Triclinic YTiAu6 from first principles

YTiAu6 was derived from YTiAu6 (Pmm2) by rearranging the Ti and Y atoms into a pattern of space group P1.

Structure relaxed by r2SCAN in our DFT code. Also run on that structure: the hybrid HSE06 (our DFT code). Relaxed separately: PBEsol (our DFT code).

Computing times, on virtual CPUs of a shared AMD EPYC server
Method | k-points | One run
r2SCAN (our DFT code) | 5×5×4 | 4.4 min on 8 CPUs
r2SCAN (VASP) | 5×5×4 | not given
PBEsol (our DFT code) | 5×5×4 | 5 min on 4 CPUs
HSE06 (our DFT code) | 5×5×4 | 4.9 min on 16 CPUs
One run is the wall time to compute the 24-atom cell from scratch, at fixed geometry with those k-points, plus any analysis of its bands, orbitals and charges, which differs between methods.

HSE06 tends to make a metal's bands too wide and its moments too large, so a GGA is often nearer to measurement. The density of states is a broadened average over interpolated bands, and can be 20% or more from the value at the Fermi level itself.

The crystal is triclinic (P1). Its primitive cell in extended XYZ format, in Å:
24
Lattice="4.8693 -0.0261 4.9471 -4.9098 6.0946 0.0067 -4.8635 -6.0529 4.9738" pbc="T T T"
Ti -2.409 -3.04 6.517
Ti -2.491 3.046 6.485
Ti -0.021 0.034 0.03
Y -2.457 3.054 1.596
Y -4.907 -0.011 4.864
Y 0.007 0.012 5.028
Au -4.775 -3.085 5.048
Au -4.88 3.04 4.988
Au -0.131 3.122 4.925
Au -7.433 0.081 6.468
Au -2.443 -0.042 6.573
Au -2.374 -0.008 1.688
Au 0.077 1.565 2.478
Au -4.903 1.481 7.427
Au -5.022 1.749 2.459
Au -4.883 -1.46 7.462
Au -0.01 -1.779 7.439
Au -0.011 -1.467 2.408
Au 2.525 1.478 4.032
Au -7.407 1.571 4.054
Au -2.47 1.546 4.141
Au -2.498 -1.567 8.966
Au -2.421 -1.625 4.081
Au -2.436 4.661 4.147

Method | Formation energy (eV/atom) | Volume per atom (Å³) | Density of states within 0.4 eV of E_F (states/eV per atom)
r2SCAN | −0.542 | 18.37 | 0.49
HSE06 | n/a | n/a | 0.40
PBEsol | −0.535 | 17.81 | 0.51

It has no band gap in r2SCAN. It has none in HSE06 either.

At 0 K, the machine-learned potential PET-OMat-S finds no imaginary vibration in a supercell of 48 atoms. In r2SCAN another ordering, of space group P1, lies 7 meV/atom lower.